KBaFe4As4 (C2/m)

The starting structure is that of KFe2As2 (I4/mmm), with half of the K replaced by Ba in one ordered arrangement.

How was it computed?
GPAW relaxed the cell in PBEsol, with GPAW's PBE PAW data sets, plane waves to 550 eV, Gaussian smearing of 0.1 eV. That geometry also served for SCAN (VASP). A copy was also relaxed with the machine-learned potential MACE-MPA-0.

Computing times, on virtual CPUs of a shared server
Method | k-points | One run
PBEsol (GPAW) | 8×4×8 | 13 min on 8 CPUs
SCAN (VASP) | 8×4×8 | not given
MACE-MPA-0 | n/a | under 1 s on 1 CPU
One run is the wall time to compute the 10-atom cell from scratch, at fixed geometry with those k-points, plus any analysis of its bands, orbitals and charges, which differs between methods.

Bulk KBaFe4As4 was computed with parallel spins. At its relaxed geometry under PBEsol, one antiparallel start ends within 15 meV per magnetic atom, so the true order is left open. The k-mesh alone can make changes of about 3% in the density of states, so its trend here is hardly resolved.

Where are the atoms?
The crystal is monoclinic, C2/m (No. 12), with a = 13.602 Å, b = 3.822 Å, c = 7.599 Å, β = 105.9°. Its sites are K 2c (0, 0, 1/2); Fe 4i (0.2485, 0, 0.378), 4i (0.7496, 0, 0.126); As 4i (0.6481, 0, 0.323), 4i (0.3484, 0, 0.174); Ba 2a (0, 0, 0).

What does the calculation predict?
Property | PBEsol | MACE-MPA-0 | SCAN
Formation energy (eV/atom) | −0.441 | −0.404 | n/a
Spin moment per atom (μB) | 0.17 | n/a | 0.81
Volume per atom (Å³) | 18.99 | 19.46 | n/a
Bulk modulus (GPa) | n/a | 94 | n/a

It has no band gap in PBEsol, and the states at the Fermi level are mainly Fe d. Local-orbital PBE in the program CP2K has no result, as it didn't converge within the allowed steps.

What has been measured?
A sample of this composition has been made, with a cell that fits I4/mmm (Avci et al., 2012).

What is known of its stability?
At 0 K, MACE-MPA-0 finds no imaginary vibration in a supercell of 20 atoms.